Trigonal MoAsI from first principles

The starting structure is that of NbSe2 (R3m), with Nb replaced by Mo and Se replaced by equal parts of As and I in one ordered arrangement.

How was it computed?
We optimised the atoms and lattice with plane-wave PBE+D3(BJ) in VASP, keeping the symmetry.

Computing times, on virtual CPUs of a shared server
Method | k-points | One run
PBE+D3(BJ) (VASP) | 12×12×12 | 3.1 min on 1 CPU
One run is the wall time to compute the 3-atom cell from scratch, at fixed geometry with those k-points, plus any analysis of its bands, orbitals and charges, which differs between methods.

The density of states is a broadened average over interpolated bands, and can be 20% or more from the value at the Fermi level itself. The formation energy's elemental references include the I2 molecule. The Fermi velocity is from interpolated bands, which at times puts it 10 to 20% too low.

Where are the atoms?
The crystal is trigonal (R3m). Its primitive cell in POSCAR format:
MoAsI
1.0
-1.702 2.948 0
1.702 2.948 0
-1.702 -0.9827 -6.3517
As Mo I
1 1 1
Direct
0.425 0.1501 0.7251
0.6728 0.6543 0.9815
0.2379 0.5243 0.2864

What does the calculation predict?
Formation energy (eV/atom): PBE+D3(BJ) gives −0.087
Volume per atom (Å³): PBE+D3(BJ) gives 21.25
Density of states at E_F (states/eV per atom): PBE+D3(BJ) gives 0.24
Mean Fermi velocity (10⁵ m/s): PBE+D3(BJ) gives 3.5

It has no band gap in PBE+D3(BJ), and the states at the Fermi level are mainly Mo d.